Computed properties of SnGeTe4 (P-42c)

SnGeTe4 was built from SnGeSe4 (P-42c) by replacing Se by Te.

The geometry is from PBEsol (our DFT code, 420 eV cutoff) under symmetry constraints. Values from the machine-learned potential PET-OMat-S, r2SCAN (our DFT code) and LDA (GPAW) follow a separate relaxation.

Computing times, on virtual CPUs of a shared AMD EPYC server
Method | k-points | One run
PBEsol (our DFT code) | 4×4×3 | 56 s on 1 CPU
LDA (GPAW) | 4×4×3 | not given
r2SCAN (our DFT code) | 4×4×3 | 62 s on 1 CPU
TASK (GPAW) | 4×4×3 | not given
PET-OMat-S | n/a | under 1 s on 1 CPU
One run is the wall time to compute the 12-atom cell from scratch, at fixed geometry with those k-points, plus any analysis of its bands, orbitals and charges, which differs between methods.

Tetragonal, P-42c (No. 112), with a = 6.018 Å, c = 11.316 Å
Ge 2b (1/2, 0, 1/4)
Te 8n (0.279, 0.287, 0.1232)
Sn 2e (0, 0, 0)

Sn has 4 Te at 2.79 Å; Ge has 4 Te at 2.61 Å.

Property | Method and value
Formation energy (eV/atom) | PBEsol gives 0.002, PET-OMat-S gives −0.059, r2SCAN gives −0.086, LDA gives 0.018
Volume per atom (Å³) | PBEsol gives 34.15, PET-OMat-S gives 37.51, r2SCAN gives 37.43, LDA gives 32.55
Bulk modulus (GPa) | PET-OMat-S gives 15
Highest TO phonon at Γ (cm⁻¹) | PBEsol gives 241, PET-OMat-S gives 238

It has no band gap in PBEsol.

At 0 K, PBEsol finds a vibration that is very soft or unstable.